Crystal record: TiV3C2N2 (P-6m2)

TiV3C2N2 was built from CrMo3C2N2 (P-6m2; itself made from MoN by substitution) by replacing Mo by V, then replacing Cr by Ti.

Structure relaxed by PBEsol in the program GPAW. Also run on that structure: the hybrid HSE06 (VASP). Relaxed separately: the machine-learned potential PET-OMat-S and r2SCAN (VASP).

Computing times, on virtual CPUs of a shared Intel Xeon server
Method | k-points | One run
PBEsol (GPAW) | 15×15×3 | 2.4 min on 8 CPUs
r2SCAN (VASP) | 15×15×3 | not given
HSE06 (VASP) | 8×8×2 | not given
RPA@PBEsol (VASP) | n/a | not given
PET-OMat-S | n/a | under 1 s on 1 CPU
PBEsol+DMFT (w2dynamics) | 24×24×6 | not given
One run is the wall time to compute the 8-atom cell from scratch, at fixed geometry with those k-points, plus any analysis of its bands, orbitals and charges, which differs between methods. The RPA's time for a cell covers about twenty starts of its program, on the primitive cell and several k-meshes, which count as one run. DMFT's k-points and times are for primitive cells, which can have fewer atoms, and one run covers its bands and all the iterations of its loop.

The formation energy's elemental references include diamond-cubic C. The density of states is a broadened average over interpolated bands, and can be 20% or more from the value at the Fermi level itself. The spins were started parallel, and another order may lie lower.

Formation energy (eV/atom): PBEsol gives −0.779, PET-OMat-S gives −0.776
Spin moment per atom (μB): PBEsol gives 0.22, HSE06 gives 0.46, r2SCAN gives 0.37
Volume per atom (Å³): PBEsol gives 9.12, PET-OMat-S gives 9.26
Bulk modulus (GPa): PET-OMat-S gives 294
Density of states at E_F (states/eV per atom): PBEsol gives 0.74, r2SCAN gives 0.43

It has no band gap in PBEsol, and the states at the Fermi level are mainly V d. Dynamical mean-field theory (PBEsol+DMFT in w2dynamics; U = 4.6 eV and J = 0.57 eV on Ti d; U = 5.8 eV and J = 0.64 eV on V d; a static U of 6 eV on N p) describes the paramagnet at 600 K. Such results depend on U and J, and some true Mott insulators stay metals. The paramagnet is a Fermi liquid. It has a mass enhancement of 1.4 and no large unscreened d moment.

At 0 K, PET-OMat-S finds no imaginary vibration in a supercell of 32 atoms. The RPA's numerical error is about 5 meV per atom in a crystal with a clear gap and 15 in one without (40 in a magnetic metal), or at times three times that, so it doesn't resolve smaller differences. In RPA@PBEsol (VASP), at the PBEsol geometry and so with some strain energy, this crystal's formation energy from the elements is −0.693 eV/atom.

The crystal is hexagonal (P-6m2). Its primitive cell in POSCAR format:
TiV3C2N2
1.0
2.8305 0 0
-1.4152 2.4513 0
0 0 10.5113
C N Ti V
2 2 1 3
Direct
0.6667 0.3333 0.3734
0.6667 0.3333 0.6266
0.3333 0.6667 0.1295
0.3333 0.6667 0.8705
0 0 0
0 0 0.5
0 0 0.2514
0 0 0.7486